Relaxed structures: MgRh3B

In MgRh3B, one Mg atom in 6 was replaced by Cu, Zn or Cd. All runs used one cell of 30 atoms, in which the atoms and the lattice relaxed.

MgRh3B (C2), relaxed in r2SCAN:
{"group": "C2", "cell": {"a": 5.595, "b": 8.185, "c": 2.885, "beta": 90.05}, "sites": [["B", "2a", 0, 0.2937, 0], ["Mg", "2a", 0, 0.9996, 0], ["Rh", "2a", 0, 0.5345, 0], ["Rh", "4c", 0.2426, 0.7625, 0.4997]]}

MgRh3B (C2), relaxed in PBEsol:
{"group": "C2", "cell": {"a": 5.584, "b": 8.163, "c": 2.859, "beta": 90.04}, "sites": [["B", "2a", 0, 0.293, 0], ["Mg", "2a", 0, 0.0003, 0], ["Rh", "2a", 0, 0.5345, 0], ["Rh", "4c", 0.2415, 0.7625, 0.4998]]}

MgRh3B (C2), relaxed in HSE06:
{"group": "C2", "cell": {"a": 5.559, "b": 8.159, "c": 2.876, "beta": 90.07}, "sites": [["B", "2a", 0, 0.2954, 0], ["Mg", "2a", 0, 0.9993, 0], ["Rh", "2a", 0, 0.5336, 0], ["Rh", "4c", 0.243, 0.7622, 0.4997]]}

MgRh3B (C2), relaxed in HSEsol:
{"group": "C2", "cell": {"a": 5.528, "b": 8.105, "c": 2.85, "beta": 90.06}, "sites": [["B", "2a", 0, 0.2951, 0], ["Mg", "2a", 0, 0.9994, 0], ["Rh", "2a", 0, 0.5339, 0], ["Rh", "4c", 0.2421, 0.7622, 0.4997]]}

Cu substituting for Mg in MgRh3B (C2), 1 in 6, relaxed in r2SCAN:
30
Lattice="5.7275 -2.8022 4.0769 -5.7275 2.8022 4.0769 -5.7245 -5.5983 0" pbc="T T T"
Cu 0 0 0.039
Rh -2.862 -2.799 0.289
Rh -1.421 -4.147 2.147
Rh -4.304 -1.451 2.147
Rh -7.174 -4.154 2.158
Rh -4.28 -4.161 2.153
Rh -1.445 -1.437 2.153
Rh 1.449 -1.444 2.158
B 0 0 2.217
B -2.829 -5.611 2.394
B -2.895 0.013 2.394
Mg -8.722 -2.8 4.084
Mg -5.767 -2.792 4.087
Mg -2.862 -2.799 4.087
Mg 0.042 -2.807 4.087
Mg 2.997 -2.798 4.084
Rh 0 0 4.277
Rh -2.871 -5.601 4.365
Rh -0.005 -5.639 4.372
Rh -5.719 0.041 4.372
Rh -2.854 0.002 4.365
Rh -1.442 -4.253 6.228
Rh -7.126 -4.249 6.215
Rh -4.31 -4.243 6.213
Rh -1.415 -1.355 6.213
Rh -4.283 -1.346 6.228
Rh 1.401 -1.349 6.215
B -5.716 -2.783 6.486
B -2.862 -2.799 6.468
B -0.008 -2.816 6.486

Cu substituting for Mg in MgRh3B (C2), 1 in 6, relaxed in PBEsol:
30
Lattice="5.6791 -2.7947 4.063 -5.6791 2.7947 4.063 -5.6774 -5.5858 0" pbc="T T T"
Cu 0 0 0.043
Rh -2.839 -2.793 0.288
Rh -4.243 -4.147 2.146
Rh -1.408 -4.13 2.138
Rh -4.27 -1.456 2.138
Rh -1.434 -1.438 2.146
Rh -7.116 -4.141 2.153
Rh 1.439 -1.445 2.153
B 0 0 2.195
B -2.803 -5.597 2.382
B -2.875 0.011 2.382
Mg -8.65 -2.794 4.078
Mg -5.72 -2.785 4.078
Mg -2.839 -2.793 4.078
Mg 0.042 -2.801 4.078
Mg 2.973 -2.792 4.078
Rh 0 0 4.26
Rh -2.848 -5.588 4.352
Rh -0.007 -5.632 4.357
Rh -5.67 0.046 4.357
Rh -2.829 0.002 4.352
Rh -7.065 -4.248 6.195
Rh -4.275 -4.241 6.194
Rh -1.431 -4.249 6.206
Rh -4.247 -1.336 6.206
Rh -1.403 -1.345 6.194
Rh 1.388 -1.338 6.195
B -2.839 -2.793 6.441
B -5.668 -2.777 6.457
B -0.009 -2.809 6.457

Cu substituting for Mg in MgRh3B (C2), 1 in 6, relaxed in HSE06:
30
Lattice="5.698 -2.7877 4.0707 -5.698 2.7877 4.0707 -5.6947 -5.5687 0" pbc="T T T"
Cu 0 0 0.037
Rh -2.847 -2.784 0.282
Rh -1.414 -4.129 2.145
Rh -4.28 -1.44 2.145
Rh -7.135 -4.133 2.155
Rh -4.261 -4.138 2.151
Rh -1.434 -1.431 2.151
Rh 1.44 -1.436 2.155
B 0 0 2.246
B -2.819 -5.58 2.397
B -2.875 0.011 2.397
Mg -8.681 -2.783 4.072
Mg -5.74 -2.772 4.082
Mg -2.847 -2.784 4.081
Mg 0.045 -2.797 4.082
Mg 2.986 -2.786 4.072
Rh -2.854 -5.573 4.347
Rh -2.84 0.005 4.347
Rh 0 0 4.272
Rh -0.007 -5.599 4.359
Rh -5.688 0.03 4.359
Rh -7.093 -4.22 6.195
Rh -4.284 -4.216 6.193
Rh -1.434 -4.227 6.218
Rh -1.41 -1.353 6.193
Rh -4.261 -1.341 6.218
Rh 1.398 -1.349 6.195
B -5.686 -2.771 6.491
B -2.847 -2.784 6.473
B -0.008 -2.798 6.491

Cu substituting for Mg in MgRh3B (C2), 1 in 6, relaxed in HSEsol:
30
Lattice="5.6513 -2.7692 4.0407 -5.6513 2.7692 4.0407 -5.6489 -5.5335 0" pbc="T T T"
Cu 0 0 0.035
Rh -2.824 -2.767 0.283
Rh -7.078 -4.104 2.14
Rh -4.226 -4.108 2.134
Rh -1.402 -4.097 2.128
Rh -4.247 -1.436 2.128
Rh -1.423 -1.425 2.134
Rh 1.429 -1.429 2.14
B 0 0 2.216
B -2.794 -5.544 2.377
B -2.855 0.01 2.377
Mg -8.612 -2.765 4.044
Mg 2.963 -2.768 4.044
Mg -5.694 -2.754 4.052
Mg -2.824 -2.767 4.051
Mg 0.045 -2.779 4.052
Rh 0 0 4.241
Rh -0.009 -5.568 4.331
Rh -2.834 -5.538 4.319
Rh -5.64 0.034 4.331
Rh -2.815 0.005 4.319
Rh -4.251 -4.195 6.149
Rh -1.398 -1.339 6.149
Rh -7.033 -4.199 6.152
Rh -1.423 -4.205 6.171
Rh -4.226 -1.328 6.171
Rh 1.384 -1.335 6.152
B -5.639 -2.752 6.441
B -2.824 -2.767 6.423
B -0.01 -2.781 6.441

Zn substituting for Mg in MgRh3B (C2), 1 in 6, relaxed in r2SCAN:
30
Lattice="5.7601 -2.7999 4.0757 -5.7601 2.7999 4.0757 -5.7572 -5.5939 0" pbc="T T T"
Rh -2.879 -2.797 0.281
Rh -7.206 -4.156 2.144
Rh -4.313 -4.16 2.138
Rh -1.436 -4.149 2.135
Rh -4.321 -1.445 2.135
Rh -1.444 -1.434 2.138
Rh 1.449 -1.438 2.144
B 0 0 2.324
B -2.861 -5.6 2.402
B -2.896 0.006 2.402
Mg -8.696 -2.801 4.084
Mg -5.776 -2.791 4.071
Mg -2.879 -2.797 4.072
Mg 0.019 -2.803 4.071
Mg 2.939 -2.793 4.084
Rh 0 0 4.327
Rh -2.895 -5.593 4.369
Rh -0.005 -5.627 4.359
Rh -5.752 0.033 4.359
Rh -2.862 -0.001 4.369
Rh -7.176 -4.238 6.239
Rh -4.334 -4.237 6.238
Rh -1.449 -4.245 6.215
Rh -1.423 -1.357 6.238
Rh 1.418 -1.356 6.239
Rh -4.308 -1.349 6.215
B -5.753 -2.769 6.467
B -2.879 -2.797 6.462
B -0.004 -2.825 6.467
Zn 0 0 8.111

Zn substituting for Mg in MgRh3B (C2), 1 in 6, relaxed in PBEsol:
30
Lattice="5.7094 -2.7928 4.0633 -5.7094 2.7928 4.0633 -5.7073 -5.5813 0" pbc="T T T"
Rh -2.854 -2.791 0.28
Rh -7.145 -4.142 2.138
Rh -4.274 -4.145 2.131
Rh -1.422 -4.132 2.129
Rh -4.285 -1.449 2.129
Rh -1.433 -1.436 2.131
Rh 1.438 -1.439 2.138
B 0 0 2.303
B -2.834 -5.586 2.39
B -2.874 0.005 2.39
Mg -8.622 -2.795 4.078
Mg -5.727 -2.785 4.064
Mg -2.854 -2.791 4.065
Mg 0.019 -2.796 4.064
Mg 2.914 -2.787 4.078
Rh -0.006 -5.616 4.345
Rh -5.701 0.034 4.345
Rh 0 0 4.31
Rh -2.87 -5.581 4.357
Rh -2.837 -0.001 4.357
Rh -7.112 -4.236 6.22
Rh -4.296 -4.234 6.219
Rh -1.437 -4.242 6.197
Rh -4.271 -1.34 6.197
Rh -1.411 -1.347 6.219
Rh 1.404 -1.345 6.22
B -5.703 -2.765 6.441
B -2.854 -2.791 6.437
B -0.005 -2.816 6.441
Zn 0 0 8.1

Zn substituting for Mg in MgRh3B (C2), 1 in 6, relaxed in HSE06:
30
Lattice="5.7436 -2.7834 4.0649 -5.7436 2.7834 4.0649 -5.739 -5.5574 0" pbc="T T T"
Rh -2.87 -2.779 0.271
Rh -7.181 -4.129 2.135
Rh -4.301 -4.133 2.128
Rh -1.432 -4.125 2.126
Rh -4.307 -1.432 2.126
Rh -1.438 -1.425 2.128
Rh 1.442 -1.428 2.135
B 0 0 2.35
B -2.856 -5.562 2.408
B -2.883 0.005 2.408
Mg -8.662 -2.781 4.069
Mg -5.757 -2.772 4.057
Mg -2.87 -2.779 4.056
Mg 0.018 -2.786 4.057
Mg 2.923 -2.776 4.069
Rh -2.883 -5.558 4.349
Rh -0.004 -5.585 4.34
Rh -5.735 0.028 4.34
Rh -2.856 0 4.349
Rh 0 0 4.316
Rh -7.157 -4.206 6.22
Rh -4.319 -4.206 6.217
Rh -1.442 -4.215 6.196
Rh -1.42 -1.351 6.217
Rh 1.418 -1.351 6.22
Rh -4.297 -1.343 6.196
B -5.737 -2.753 6.464
B -2.87 -2.779 6.457
B -0.002 -2.805 6.464
Zn 0 0 8.095

Zn substituting for Mg in MgRh3B (C2), 1 in 6, relaxed in HSEsol:
30
Lattice="5.6938 -2.7655 4.0362 -5.6938 2.7655 4.0362 -5.6901 -5.5233 0" pbc="T T T"
Rh -2.845 -2.762 0.271
Rh -7.121 -4.101 2.12
Rh -4.264 -4.104 2.111
Rh -1.419 -4.095 2.11
Rh -4.271 -1.428 2.11
Rh -1.426 -1.419 2.111
Rh 1.431 -1.422 2.12
B 0 0 2.324
B -2.83 -5.527 2.388
B -2.86 0.004 2.388
Mg -8.59 -2.765 4.042
Mg -5.708 -2.755 4.029
Mg -2.845 -2.762 4.028
Mg 0.018 -2.768 4.029
Mg 2.9 -2.758 4.042
Rh -0.005 -5.553 4.312
Rh -2.861 -5.524 4.322
Rh -5.685 0.03 4.312
Rh -2.83 0.001 4.322
Rh 0 0 4.287
Rh -7.094 -4.185 6.177
Rh -4.283 -4.185 6.175
Rh -1.43 -4.193 6.151
Rh -4.26 -1.33 6.151
Rh -1.407 -1.338 6.175
Rh 1.404 -1.338 6.177
B -2.845 -2.762 6.408
B -0.003 -2.788 6.415
B -5.687 -2.735 6.415
Zn 0 0 8.041

Cd substituting for Mg in MgRh3B (C2), 1 in 6, relaxed in r2SCAN:
30
Lattice="5.7661 -2.8074 4.1077 -5.7661 2.8074 4.1077 -5.7634 -5.6094 0" pbc="T T T"
Rh -2.882 -2.805 0.282
Rh -7.204 -4.159 2.167
Rh -4.322 -4.158 2.167
Rh -1.442 -4.166 2.161
Rh -1.442 -1.451 2.167
Rh 1.44 -1.45 2.167
Rh -4.321 -1.444 2.161
B -2.887 -5.607 2.411
B -2.877 -0.003 2.411
B 0 0 2.432
Mg -8.659 -2.804 4.101
Mg -5.769 -2.806 4.112
Mg -2.882 -2.805 4.107
Mg 0.005 -2.803 4.112
Mg 2.895 -2.806 4.101
Rh -2.872 -5.607 4.385
Rh 0.004 -5.586 4.395
Rh -5.768 -0.023 4.395
Rh -2.892 -0.002 4.385
Rh 0 0 4.392
Rh -7.218 -4.234 6.241
Rh -4.315 -4.236 6.243
Rh -1.448 -1.373 6.243
Rh 1.454 -1.375 6.241
Rh -1.438 -4.25 6.27
Rh -4.326 -1.359 6.27
B -5.767 -2.799 6.527
B -2.882 -2.805 6.519
B 0.003 -2.81 6.527
Cd 0 0 8.206

Cd substituting for Mg in MgRh3B (C2), 1 in 6, relaxed in PBEsol:
30
Lattice="5.715 -2.8002 4.0935 -5.715 2.8002 4.0935 -5.7129 -5.5961 0" pbc="T T T"
Cd 0 0 0.003
Rh -2.856 -2.798 0.282
Rh -7.143 -4.144 2.159
Rh -4.283 -4.143 2.16
Rh -1.429 -4.149 2.153
Rh -1.43 -1.453 2.16
Rh 1.43 -1.452 2.159
Rh -4.284 -1.447 2.153
B -2.858 -5.594 2.398
B -2.854 -0.002 2.398
B 0 0 2.406
Mg -8.588 -2.797 4.094
Mg -5.72 -2.8 4.101
Mg -2.856 -2.798 4.099
Mg 0.007 -2.796 4.101
Mg 2.875 -2.799 4.094
Rh -2.85 -5.594 4.372
Rh 0.003 -5.578 4.379
Rh -5.716 -0.018 4.379
Rh -2.862 -0.002 4.372
Rh 0 0 4.37
Rh -7.15 -4.233 6.223
Rh -4.28 -4.234 6.224
Rh -1.427 -4.246 6.248
Rh -1.433 -1.362 6.224
Rh 1.437 -1.364 6.223
Rh -4.286 -1.35 6.248
B -5.715 -2.791 6.497
B -2.856 -2.798 6.491
B 0.002 -2.805 6.497

Cd substituting for Mg in MgRh3B (C2), 1 in 6, relaxed in HSE06:
30
Lattice="5.7467 -2.7904 4.0962 -5.7467 2.7904 4.0962 -5.7432 -5.5737 0" pbc="T T T"
Rh -2.872 -2.787 0.273
Rh -7.178 -4.134 2.157
Rh -4.306 -4.133 2.159
Rh -1.436 -4.142 2.155
Rh -4.307 -1.431 2.155
Rh -1.437 -1.44 2.159
Rh 1.435 -1.44 2.157
B -2.877 -5.572 2.418
B -2.866 -0.002 2.418
B 0 0 2.439
Mg -8.627 -2.784 4.086
Mg -5.748 -2.791 4.098
Mg -2.872 -2.787 4.093
Mg 0.005 -2.783 4.098
Mg 2.884 -2.789 4.086
Rh -2.86 -5.572 4.365
Rh 0.006 -5.545 4.375
Rh -5.749 -0.029 4.375
Rh -2.883 -0.002 4.365
Rh 0 0 4.371
Rh -7.194 -4.205 6.221
Rh -4.299 -4.207 6.222
Rh -1.444 -1.367 6.222
Rh 1.45 -1.369 6.221
Rh -1.43 -4.221 6.251
Rh -4.313 -1.353 6.251
B -5.747 -2.784 6.524
B -2.872 -2.787 6.514
B 0.004 -2.79 6.524
Cd 0 0 8.185

Cd substituting for Mg in MgRh3B (C2), 1 in 6, relaxed in HSEsol:
30
Lattice="5.6968 -2.7723 4.0672 -5.6968 2.7723 4.0672 -5.6939 -5.5386 0" pbc="T T T"
Rh -2.847 -2.769 0.274
Rh -7.117 -4.104 2.14
Rh -4.269 -4.104 2.141
Rh -1.424 -4.112 2.139
Rh -4.27 -1.427 2.139
Rh -1.424 -1.435 2.141
Rh 1.423 -1.435 2.14
B -2.851 -5.537 2.398
B -2.843 -0.002 2.398
B 0 0 2.415
Mg -8.555 -2.768 4.058
Mg -5.7 -2.773 4.069
Mg -2.847 -2.769 4.064
Mg 0.006 -2.766 4.069
Mg 2.861 -2.771 4.058
Rh -2.838 -5.537 4.338
Rh 0.006 -5.513 4.347
Rh -5.7 -0.026 4.347
Rh -2.856 -0.002 4.338
Rh 0 0 4.342
Rh -7.13 -4.184 6.18
Rh -4.264 -4.186 6.18
Rh -1.419 -4.198 6.205
Rh -1.43 -1.352 6.18
Rh 1.436 -1.354 6.18
Rh -4.275 -1.34 6.205
B -5.697 -2.766 6.474
B -2.847 -2.769 6.464
B 0.003 -2.773 6.474
Cd 0 0 8.131
